Relaxed structures: LiAuTe

In LiAuTe, one Au atom in 8 was replaced by Mg or Cd. All runs used one cell of 24 atoms, in which the atoms and the lattice relaxed.

LiAuTe (Fddd), relaxed in PBEsol (SIESTA) (doubtful: it relaxed to a cell whose proportions differ from the given one's by over 8%):
{"group": "Fddd", "origin": 2, "cell": {"a": 9.584, "b": 10.466, "c": 12.177}, "sites": [["Au", "16d", 0, 0, 0.5], ["Li", "16g", 0.125, 0.125, 0.3066], ["Te", "16e", 0.074, 0.375, 0.375]]}

Mg substituting for Au in LiAuTe (Fddd), 1 in 8, relaxed in r2SCAN (our DFT code):
24
Lattice="0.2233 -4.9783 -6.2628 -0.2491 -5.0721 6.2459 -9.8222 -0.0814 0.3966" pbc="T T T"
Li -9.61 -5.225 -4.119
Mg -2.482 -3.31 -3.716
Te -5.097 -2.792 -2.923
Te -9.427 -2.656 -2.616
Au -1.007 -4.794 -2.04
Li -5.154 -5.42 -1.612
Li -2.274 -7.276 -1.32
Au -8.371 -6.384 -1.314
Au -4.201 -1.085 -1.142
Li -7.055 -2.248 -0.878
Te -2.818 -4.842 0.02
Te -2.391 -9.712 0.074
Te -7.756 -9.76 0.227
Te -7.112 -4.806 0.321
Li -2.619 -2.281 1.074
Au -6.012 -1.183 1.509
Li -7.633 -7.298 1.609
Au -1.343 -6.158 1.696
Li -4.942 -5.334 2.069
Au -8.72 -4.728 2.494
Te -0.447 -2.62 3.016
Te -4.679 -2.703 3.131
Li -0.479 -5.125 4.462
Au -6.598 -3.835 4.484

Mg substituting for Au in LiAuTe (Fddd), 1 in 8, relaxed in PBE (our DFT code):
24
Lattice="0.3038 -5.0264 -6.2884 -0.2527 -5.0728 6.2361 -9.9142 -0.0052 0.46" pbc="T T T"
Au -5.94 -6.156 -4.526
Li -9.627 -5.24 -4.011
Mg -2.5 -3.321 -3.788
Te -5.137 -2.836 -3.008
Te -9.444 -2.566 -2.637
Au -1.02 -4.715 -2.029
Li -5.271 -5.471 -1.588
Li -2.156 -7.296 -1.295
Au -8.464 -6.224 -1.281
Li -6.953 -2.013 -0.905
Te -2.269 -9.812 0.041
Te -2.891 -4.825 -0.015
Te -7.763 -9.701 0.288
Te -7.186 -4.615 0.337
Li -2.594 -2.308 1.163
Li -7.678 -7.181 1.526
Au -1.362 -6.171 1.62
Li -5.08 -5.29 2.113
Au -8.723 -4.759 2.617
Te -0.415 -2.687 3.044
Te -4.704 -2.677 3.191
Li -0.436 -5.182 4.485
Au -6.511 -4.037 4.543
Au -4.311 -6.211 4.938
